Relaxed structures: AgCu2Sn

In AgCu2Sn, every Ag atom was replaced by Co, Ni, Au or Bi. Each began in the structure of AgCu2Sn, and the atoms and the lattice relaxed within its symmetry.

AgCu2Sn (Pmmn), relaxed in PBE (SIESTA):
{"group": "Pmmn", "origin": 2, "cell": {"a": 4.524, "b": 5.937, "c": 4.863}, "sites": [["Ag", "2b", 0.25, 0.75, 0.3085], ["Cu", "4e", 0.25, 0.5017, 0.8337], ["Sn", "2a", 0.25, 0.25, 0.3105]]}

CoCu2Sn (Pmmn), relaxed in PBE (SIESTA):
{"group": "Pmmn", "origin": 2, "cell": {"a": 4.298, "b": 5.262, "c": 4.919}, "sites": [["Co", "2b", 0.25, 0.75, 0.3327], ["Cu", "4e", 0.25, 0.5, 0.8611], ["Sn", "2a", 0.25, 0.25, 0.3585]]}

NiCu2Sn (Pmmn), relaxed in PBE (SIESTA):
{"group": "Pmmn", "origin": 2, "cell": {"a": 4.325, "b": 5.327, "c": 4.877}, "sites": [["Cu", "4e", 0.25, 0.5005, 0.858], ["Ni", "2b", 0.25, 0.75, 0.322], ["Sn", "2a", 0.25, 0.25, 0.3587]]}

AuCu2Sn (Pmmn), relaxed in PBE (SIESTA):
{"group": "Pmmn", "origin": 2, "cell": {"a": 4.497, "b": 5.892, "c": 4.951}, "sites": [["Au", "2b", 0.25, 0.75, 0.307], ["Cu", "4e", 0.25, 0.0008, 0.8426], ["Sn", "2a", 0.25, 0.25, 0.3244]]}

BiCu2Sn (Pmmn), unstable to distortion according to a learned potential, relaxed in PBE (SIESTA):
{"group": "Pmmn", "origin": 2, "cell": {"a": 4.213, "b": 6.819, "c": 6.053}, "sites": [["Bi", "2b", 0.25, 0.75, 0.2889], ["Cu", "4e", 0.25, 0.5243, 0.8836], ["Sn", "2a", 0.25, 0.25, 0.2563]]}

NiCu2Sn (Pmmn), held on the lattice of AgCu2Sn, relaxed in PBEsol (VASP):
{"group": "Pmmn", "origin": 2, "cell": {"a": 4.417, "b": 5.802, "c": 4.78}, "sites": [["Cu", "4e", 0.25, 0.5039, 0.852], ["Ni", "2b", 0.25, 0.75, 0.3265], ["Sn", "2a", 0.25, 0.25, 0.3495]]}

NiCu2Sn (Pmmn), held on the lattice of AgCu2Sn, relaxed in PBE (SIESTA):
{"group": "Pmmn", "origin": 2, "cell": {"a": 4.524, "b": 5.938, "c": 4.862}, "sites": [["Cu", "4e", 0.25, 0.5067, 0.8547], ["Ni", "2b", 0.25, 0.75, 0.3217], ["Sn", "2a", 0.25, 0.25, 0.3532]]}
